Relaxed structures: Ga2Al2PAs3

In Ga2Al2PAs3, one Ga atom in 8 (next to 3 As and 1 P) was replaced by Zn or Ge. All runs used one cell of 32 atoms, in which the atoms and the lattice relaxed.

Ga2Al2PAs3 (R3m), relaxed in LDA:
{"group": "R3m", "cell": {"a": 3.934, "c": 38.545}, "sites": [["Al", "3a", 0, 0, 0.7508], ["Al", "3a", 0, 0, 0.9993], ["As", "3a", 0, 0, 0.4389], ["As", "3a", 0, 0, 0.6875], ["As", "3a", 0, 0, 0.9362], ["Ga", "3a", 0, 0, 0.248], ["Ga", "3a", 0, 0, 0.5019], ["P", "3a", 0, 0, 0.1874]]}

Zn substituting for Ga (next to 3 As and 1 P) in Ga2Al2PAs3 (R3m), 1 in 8, relaxed in LDA:
{"group": "R3m", "cell": {"a": 7.842, "c": 38.699}, "sites": [["Al", "3a", 0, 0, 0.7508], ["Al", "3a", 0, 0, 0.9992], ["Al", "9b", 0.0002, 0.5001, 0.7507], ["Al", "9b", 0.1673, 0.3347, 0.3323], ["As", "3a", 0, 0, 0.4391], ["As", "3a", 0, 0, 0.6881], ["As", "3a", 0, 0, 0.9362], ["As", "9b", 0.0005, 0.5002, 0.439], ["As", "9b", 0.0045, 0.5023, 0.9364], ["As", "9b", 0.1669, 0.3338, 0.021], ["Ga", "3a", 0, 0, 0.502], ["Ga", "9b", 0.0034, 0.5017, 0.248], ["Ga", "9b", 0.1681, 0.3361, 0.8352], ["P", "3a", 0, 0, 0.1876], ["P", "9b", 0.1669, 0.3338, 0.5209], ["Zn", "3a", 0, 0, 0.2466]]}

Ge substituting for Ga (next to 3 As and 1 P) in Ga2Al2PAs3 (R3m), 1 in 8, relaxed in LDA:
{"group": "R3m", "cell": {"a": 7.903, "c": 38.452}, "sites": [["Al", "3a", 0, 0, 0.7513], ["Al", "3a", 0, 0, 0.9996], ["Al", "9b", 0.1667, 0.3334, 0.3331], ["Al", "9b", 0.1668, 0.3335, 0.0844], ["As", "3a", 0, 0, 0.4389], ["As", "3a", 0, 0, 0.6877], ["As", "3a", 0, 0, 0.9362], ["As", "9b", 0.0001, 0.5, 0.6875], ["As", "9b", 0.1671, 0.3341, 0.7723], ["As", "9b", 0.17, 0.3399, 0.2695], ["Ga", "3a", 0, 0, 0.5021], ["Ga", "9b", 0.0015, 0.5008, 0.5022], ["Ga", "9b", 0.1684, 0.3368, 0.5804], ["Ge", "3a", 0, 0, 0.2486], ["P", "3a", 0, 0, 0.1873], ["P", "9b", 0.0001, 0.5, 0.1868]]}
